Relaxed structures: Al4Se3S

A uniaxial stress strained Al4Se3S along [11-20]. Positive strain is tensile. The atoms and the rest of the lattice relaxed, so that the only stress is the imposed one.

Al4Se3S (P3m1), -1% uniaxial strain along [11-20], relaxed in PBE+D3(BJ) (VASP):
{"group": "Cm", "cell": {"a": 6.397, "b": 3.647, "c": 16.194, "beta": 90.11}, "sites": [["Al", "2a", 0.0002, 0, 0.3268], ["Al", "2a", 0.3326, 0, 0.8345], ["Al", "2a", 0.3341, 0, 0.6761], ["Al", "2a", 0.5, 0.5, 0.1685], ["S", "2a", 0.0009, 0, 0.8968], ["Se", "2a", 0.0017, 0, 0.6019], ["Se", "2a", 0.3315, 0, 0.0944], ["Se", "2a", 0.3324, 0, 0.401]]}

Al4Se3S (P3m1), -0.5% uniaxial strain along [11-20], relaxed in PBE+D3(BJ) (VASP):
{"group": "Cm", "cell": {"a": 6.389, "b": 3.666, "c": 16.179, "beta": 90.05}, "sites": [["Al", "2a", 0.0001, 0, 0.3269], ["Al", "2a", 0.333, 0, 0.8346], ["Al", "2a", 0.3336, 0, 0.676], ["Al", "2a", 0.5, 0.5, 0.1684], ["S", "2a", 0.0005, 0, 0.8967], ["Se", "2a", 0.0008, 0, 0.602], ["Se", "2a", 0.3324, 0, 0.0944], ["Se", "2a", 0.3329, 0, 0.4009]]}

Al4Se3S (P3m1), +0.5% uniaxial strain along [11-20], relaxed in PBE+D3(BJ) (VASP):
{"group": "Cm", "cell": {"a": 6.373, "b": 3.703, "c": 16.147, "beta": 90.04}, "sites": [["Al", "2a", 0, 0, 0.327], ["Al", "2a", 0.1665, 0.5, 0.8348], ["Al", "2a", 0.167, 0.5, 0.6759], ["Al", "2a", 0.4999, 0.5, 0.1682], ["S", "2a", 0.0006, 0, 0.8966], ["Se", "2a", 0.0009, 0, 0.6021], ["Se", "2a", 0.1657, 0.5, 0.0945], ["Se", "2a", 0.1661, 0.5, 0.4008]]}

Al4Se3S (P3m1), +1% uniaxial strain along [11-20], relaxed in PBE+D3(BJ) (VASP):
{"group": "Cm", "cell": {"a": 6.365, "b": 3.721, "c": 16.13, "beta": 90.07}, "sites": [["Al", "2a", 0.0002, 0, 0.327], ["Al", "2a", 0.1663, 0.5, 0.8349], ["Al", "2a", 0.1672, 0.5, 0.6759], ["Al", "2a", 0.4999, 0.5, 0.1681], ["S", "2a", 0.0011, 0, 0.8965], ["Se", "2a", 0.0017, 0, 0.6022], ["Se", "2a", 0.1649, 0.5, 0.0945], ["Se", "2a", 0.1656, 0.5, 0.4007]]}

Al4Se3S (P3m1), +1% uniaxial strain along [11-20], other dimensions held, relaxed in PBE+D3(BJ) (VASP):
{"group": "Cm", "cell": {"a": 6.381, "b": 3.721, "c": 16.163, "beta": 90.0}, "sites": [["Al", "2a", 0, 0, 0.8317], ["Al", "2a", 0, 0, 0.6731], ["Al", "2a", 0.1666, 0.5, 0.1652], ["Al", "2a", 0.1668, 0.5, 0.324], ["S", "2a", 0.0009, 0, 0.1038], ["Se", "2a", 0.0012, 0, 0.3974], ["Se", "2a", 0.1655, 0.5, 0.9051], ["Se", "2a", 0.1656, 0.5, 0.5996]]}
